Relaxed structures: Ca2HfO4

In Ca2HfO4, one Hf atom in 4 was replaced by Zr or Bi. All runs used one cell of 28 atoms, in which the atoms and the lattice relaxed.

Ca2HfO4 (Pbam), relaxed in r2SCAN:
{"group": "Pbam", "cell": {"a": 5.709, "b": 9.847, "c": 3.263}, "sites": [["Ca", "4g", 0.0668, 0.3195, 0], ["Hf", "2b", 0, 0, 0.5], ["O", "4g", 0.2278, 0.0444, 0], ["O", "4h", 0.1378, 0.8065, 0.5]]}

Ca2HfO4 (Pbam), relaxed in r2SCAN+D3(BJ):
{"group": "Pbam", "cell": {"a": 5.691, "b": 9.796, "c": 3.254}, "sites": [["Ca", "4g", 0.0669, 0.3196, 0], ["Hf", "2b", 0, 0, 0.5], ["O", "4g", 0.2283, 0.0445, 0], ["O", "4h", 0.138, 0.8059, 0.5]]}

Zr substituting for Hf in Ca2HfO4 (Pbam), 1 in 4, relaxed in r2SCAN:
{"group": "C2/m", "cell": {"a": 11.422, "b": 6.539, "c": 9.849, "beta": 90.03}, "sites": [["Ca", "8j", 0.0334, 0.2504, 0.3198], ["Ca", "8j", 0.2166, 0.2502, 0.8192], ["Hf", "2b", 0, 0.5, 0], ["Hf", "4i", 0.2499, 0, 0.5], ["O", "4i", 0.0687, 0.5, 0.8062], ["O", "4i", 0.0693, 0, 0.8056], ["O", "4i", 0.1808, 0, 0.3064], ["O", "4i", 0.1811, 0.5, 0.3068], ["O", "8j", 0.1144, 0.252, 0.0443], ["O", "8j", 0.1363, 0.2502, 0.5444], ["Zr", "2a", 0, 0, 0]]}

Zr substituting for Hf in Ca2HfO4 (Pbam), 1 in 4, relaxed in PBEsol:
{"group": "C2/m", "cell": {"a": 11.365, "b": 6.51, "c": 9.787, "beta": 90.03}, "sites": [["Ca", "8j", 0.0337, 0.2503, 0.3199], ["Ca", "8j", 0.2163, 0.2502, 0.8195], ["Hf", "2b", 0, 0.5, 0], ["Hf", "4i", 0.2499, 0, 0.5], ["O", "4i", 0.0689, 0.5, 0.8051], ["O", "4i", 0.0694, 0, 0.8047], ["O", "4i", 0.1808, 0, 0.3053], ["O", "4i", 0.181, 0.5, 0.3056], ["O", "8j", 0.1148, 0.2517, 0.0439], ["O", "8j", 0.1357, 0.2501, 0.544], ["Zr", "2a", 0, 0, 0]]}

Zr substituting for Hf in Ca2HfO4 (Pbam), 1 in 4, relaxed in r2SCAN+D3(BJ):
{"group": "C2/m", "cell": {"a": 11.385, "b": 6.522, "c": 9.797, "beta": 90.03}, "sites": [["Ca", "8j", 0.0335, 0.2504, 0.3199], ["Ca", "8j", 0.2165, 0.2502, 0.8194], ["Hf", "2b", 0, 0.5, 0], ["Hf", "4i", 0.2499, 0, 0.5], ["O", "4i", 0.0689, 0.5, 0.8056], ["O", "4i", 0.0694, 0, 0.805], ["O", "4i", 0.1807, 0, 0.3058], ["O", "4i", 0.181, 0.5, 0.3062], ["O", "8j", 0.1147, 0.252, 0.0443], ["O", "8j", 0.136, 0.2502, 0.5444], ["Zr", "2a", 0, 0, 0]]}

Bi substituting for Hf in Ca2HfO4 (Pbam), 1 in 4, spin-polarized, relaxed in r2SCAN:
{"group": "C2/m", "cell": {"a": 11.487, "b": 6.614, "c": 9.872, "beta": 90.08}, "sites": [["Bi", "2a", 0, 0, 0], ["Ca", "8j", 0.0341, 0.2527, 0.322], ["Ca", "8j", 0.2164, 0.2522, 0.8169], ["Hf", "2b", 0, 0.5, 0], ["Hf", "4i", 0.2489, 0, 0.5003], ["O", "4i", 0.0674, 0.5, 0.8046], ["O", "4i", 0.073, 0, 0.7946], ["O", "4i", 0.1798, 0, 0.3063], ["O", "4i", 0.1814, 0.5, 0.3088], ["O", "8j", 0.1189, 0.2653, 0.0448], ["O", "8j", 0.1372, 0.2512, 0.544]]}

Bi substituting for Hf in Ca2HfO4 (Pbam), 1 in 4, spin-polarized, relaxed in PBEsol:
{"group": "C2/m", "cell": {"a": 11.433, "b": 6.587, "c": 9.813, "beta": 90.07}, "sites": [["Bi", "2a", 0, 0, 0], ["Ca", "8j", 0.0344, 0.2527, 0.3222], ["Ca", "8j", 0.2161, 0.2524, 0.8169], ["Hf", "2b", 0, 0.5, 0], ["Hf", "4i", 0.2488, 0, 0.5004], ["O", "4i", 0.0674, 0.5, 0.8035], ["O", "4i", 0.0732, 0, 0.793], ["O", "4i", 0.1796, 0, 0.3053], ["O", "4i", 0.1812, 0.5, 0.3078], ["O", "8j", 0.1197, 0.2657, 0.0445], ["O", "8j", 0.1367, 0.2513, 0.5437]]}

Bi substituting for Hf in Ca2HfO4 (Pbam), 1 in 4, spin-polarized, relaxed in r2SCAN+D3(BJ):
{"group": "C2/m", "cell": {"a": 11.449, "b": 6.595, "c": 9.818, "beta": 90.05}, "sites": [["Bi", "2a", 0, 0, 0], ["Ca", "8j", 0.0342, 0.2527, 0.322], ["Ca", "8j", 0.2163, 0.2523, 0.817], ["Hf", "2b", 0, 0.5, 0], ["Hf", "4i", 0.2489, 0, 0.5004], ["O", "4i", 0.0675, 0.5, 0.804], ["O", "4i", 0.073, 0, 0.794], ["O", "4i", 0.1796, 0, 0.3057], ["O", "4i", 0.1813, 0.5, 0.3082], ["O", "8j", 0.1192, 0.2652, 0.0449], ["O", "8j", 0.1369, 0.2513, 0.5442]]}
